Relaxed structures: Ti5Se4

In Ti5Se4, every Ti atom was replaced by Cr, Sn or Hf. Each began in the structure of Ti5Se4, and the atoms and the lattice relaxed within its symmetry.

Cr5Se4 (I4/m), relaxed in PBEsol (VASP):
{"group": "I4/m", "cell": {"a": 8.652, "c": 3.601}, "sites": [["Cr", "2a", 0, 0, 0], ["Cr", "8h", 0.0982, 0.8252, 0.5], ["Se", "8h", 0.067, 0.2762, 0]]}

Sn5Se4 (I4/m), relaxed in PBEsol (VASP):
{"group": "I4/m", "cell": {"a": 11.252, "c": 4.063}, "sites": [["Se", "8h", 0.0251, 0.2731, 0], ["Sn", "2a", 0, 0, 0], ["Sn", "8h", 0.1329, 0.7662, 0.5]]}

Hf5Se4 (I4/m), relaxed in PBEsol (VASP):
{"group": "I4/m", "cell": {"a": 10.297, "c": 3.481}, "sites": [["Hf", "2a", 0, 0, 0], ["Hf", "8h", 0.1332, 0.8033, 0.5], ["Se", "8h", 0.0526, 0.2761, 0]]}

Hf5Se4 (I4/m), held on the lattice of Ti5Se4, relaxed in r2SCAN (VASP):
{"group": "I4/m", "cell": {"a": 9.688, "c": 3.496}, "sites": [["Hf", "2a", 0, 0, 0], ["Hf", "8h", 0.1367, 0.8068, 0.5], ["Se", "8h", 0.0463, 0.2875, 0]]}

Hf5Se4 (I4/m), held on the lattice of Ti5Se4, relaxed in PBEsol (VASP):
{"group": "I4/m", "cell": {"a": 9.596, "c": 3.429}, "sites": [["Hf", "2a", 0, 0, 0], ["Hf", "8h", 0.1376, 0.8075, 0.5], ["Se", "8h", 0.0448, 0.2916, 0]]}
